HfMoNb (P4/nmm)

HfMoNb was modelled from HfTaNb (P4/nmm) by replacing Ta by Mo.

Method
r2SCAN: meta-GGA DFT (VASP), gave the structure
HSE06: hybrid DFT (VASP), at the r2SCAN geometry
PBEsol: plane-wave DFT (GPAW), relaxed for itself
RPA@r2SCAN: random-phase approximation (VASP), at the r2SCAN geometry

Computing times, on virtual CPUs of a shared Intel Xeon server
Method | k-points | One run
r2SCAN (VASP) | 11×11×4 | not given
r2SCAN (GPAW) | 11×11×4 | 1.9 min on 6 CPUs
PBEsol (GPAW) | 11×11×4 | 96 s on 2 CPUs
MS2 (GPAW) | 11×11×4 | 2.2 min on 8 CPUs
SCAN+rVV10 (VASP) | 11×11×4 | not given
HSE06 (VASP) | 10×10×4 | not given
sX-LDA (VASP) | 10×10×4 | not given
RPA@r2SCAN (VASP) | n/a | not given
PBEsol+DMFT (w2dynamics) | 14×14×4 | not given
One run is the wall time to compute the 6-atom cell from scratch, at fixed geometry with those k-points, plus any analysis of its bands, orbitals and charges, which differs between methods. HSE06 (VASP) takes its exact exchange from every second k-point along each axis. sX-LDA (VASP) takes its exact exchange from every second k-point along each axis. The RPA's time for a cell covers about twenty starts of its program, on the primitive cell and several k-meshes, which count as one run. DMFT's k-points and times are for primitive cells, which can have fewer atoms, and one run covers its bands and all the iterations of its loop.

The RPA's numerical error is about 5 meV per atom in a crystal with a clear gap and 15 in one without, or at times three times that, so it doesn't resolve smaller differences. HSE06 tends to make a metal's bands too wide and its moments too large, so a GGA is often nearer to measurement. The density of states is a broadened average over interpolated bands, and can be 20% or more from the value at the Fermi level itself.

Structure
Tetragonal, P4/nmm (No. 129, origin choice 1), with a = 3.280 Å, c = 10.253 Å
Nb 2c (1/2, 0, 0.4135)
Hf 2c (1/2, 0, 0.1066)
Mo 2c (0, 1/2, 0.2661)

Properties
Property | Method and value
Formation energy (eV/atom) | r2SCAN gives −0.053, PBEsol gives −0.049, RPA@r2SCAN gives −0.026
Volume per atom (Å³) | r2SCAN gives 18.38, PBEsol gives 17.90
Bulk modulus (GPa) | PBEsol gives 161
Density of states at E_F (states/eV per atom) | r2SCAN gives 1.15, HSE06 gives 0.84, PBEsol gives 1.24
Shear modulus (GPa) | PBEsol gives 31
Debye temperature from elasticity (K) | PBEsol gives 212
Highest phonon at Γ (cm⁻¹) | PBEsol gives 228

It has no band gap in r2SCAN, and the states at the Fermi level are mainly Mo d, Hf d and Nb d. It has none in HSE06 or sX-LDA either. Dynamical mean-field theory (PBEsol+DMFT in w2dynamics; U = 3.2 eV and J = 0.53 eV on Mo d; U = 3 eV and J = 0.48 eV on Nb d) describes the paramagnet at 600 K. Such results depend on U and J. The paramagnet is a Fermi liquid. It has a mass enhancement of 1.1 and no large unscreened d moment.

Stability
At 0 K, r2SCAN finds almost no stiffness against one strain, though PBEsol finds no imaginary vibration at the zone centre. In r2SCAN another structure, of space group I4mm, lies 5 meV/atom lower. In RPA@r2SCAN (VASP), at the r2SCAN geometry, another structure, of space group I4mm, lies 3 meV/atom lower. Between two structures, the frozen 4f shell of Hf can add up to 5 meV per atom for each 1% by which their volumes differ.